CuGaF4 (R-3m)

The starting structure is that of CdF2 (Fm-3m), with Cd replaced by equal parts of Cu and Ga in one ordered arrangement.

Structure relaxed by PBE in the program GPAW. Relaxed separately: the machine-learned potential SevenNet-0.

Computing times, on virtual CPUs of a shared server
Method | k-points | One run
PBE (GPAW) | 12×12×12 | 4.4 min on 8 CPUs
r2SCAN+rVV10 (VASP) | 12×12×12 | not given
SevenNet-0 | n/a | under 1 s on 1 CPU
One run is the wall time to compute the 6-atom cell from scratch, at fixed geometry with those k-points, plus any analysis of its bands, orbitals and charges, which differs between methods.

A machine-learned potential finds that this structure, once disturbed, distorts and gains at least 147 meV per atom. The density of states is a broadened average over interpolated bands, and can be 20% or more from the value at the Fermi level itself. The orbitals' densities at the program's own Fermi level add up to more than the PBE density of states. Two such values in three are over 10% too low, and some by half. PBE often misses the gap of magnetic compounds like this one. The spins were started parallel, and another order may lie lower.

The crystal is trigonal (R-3m). Its primitive cell in POSCAR format:
CuGaF4
1.0
-1.8384 3.1842 0
1.8384 3.1842 0
-1.8384 -1.0614 -5.8635
F Cu Ga
4 1 1
Direct
0.3899 0.2203 0.8304
0.1398 0.7203 0.5805
0.8602 0.2797 0.4195
0.6101 0.7797 0.1696
0 0 0
0.5 0 0.5

Method | Formation energy (eV/atom) | Spin moment per atom (μB) | Volume per atom (Å³) | Density of states at E_F (states/eV per atom)
PBE | −1.803 | 0.02 | 11.44 | 0.32
SevenNet-0 | −1.840 | n/a | 11.31 | n/a

It has no band gap in PBE, and the states at the Fermi level are mainly Cu d.

At 0 K, SevenNet-0 finds it unstable against strain.